Tetragonal Na2Zn2SiSe from first principles

Na2Zn2SiSe was derived from Na2Zn2CSe (P4mm; itself made from NaZnAs by substitution) by replacing C by Si.

Method
Structure relaxed by PBEsol in the program VASP. Also run on that structure: the hybrid HSE06@PBE (GPAW) and r2SCAN (GPAW). Relaxed separately: the machine-learned potential PET-OMAD-S.

Computing times, on virtual CPUs of a shared server
Method | k-points | One run
PBEsol (VASP) | 6×6×4 | not given
r2SCAN (GPAW) | 6×6×4 | 3.3 min on 2 CPUs
HSE06@PBE (GPAW) | 4×4×2 | 71 s on 2 CPUs
PET-OMAD-S | n/a | under 1 s on 1 CPU
One run is the wall time to compute the 6-atom cell from scratch, at fixed geometry with those k-points, plus any analysis of its bands, orbitals and charges, which differs between methods.

A machine-learned potential finds that this structure, once disturbed, distorts and gains at least 13 meV per atom.

Structure
The crystal is tetragonal, P4mm (No. 99), with a = 4.160 Å, c = 7.066 Å. Its sites are Si 1b (1/2, 1/2, 0.801); Na 1a (0, 0, 0.651), 1b (1/2, 1/2, 0.350); Zn 2c (0, 1/2, 0.980); Se 1a (0, 0, 0.239).

Properties
Property | Method and value
Band gap (eV) | PBEsol gives 0.23, HSE06@PBE gives 0.86, r2SCAN gives 0.56
Formation energy (eV/atom) | PBEsol gives −0.334, PET-OMAD-S gives −0.343
Volume per atom (Å³) | PBEsol gives 20.38, PET-OMAD-S gives 20.39
Bulk modulus (GPa) | PBEsol gives 39, PET-OMAD-S gives 36
Harmonic-mean electron mass (m_e) | r2SCAN gives 0.145
Shear modulus (GPa) | PBEsol gives 14, PET-OMAD-S gives 12
Highest TO phonon at Γ (cm⁻¹) | PBEsol gives 299, PET-OMAD-S gives 292

Stability
At 0 K, PBEsol finds no imaginary vibration at the zone centre.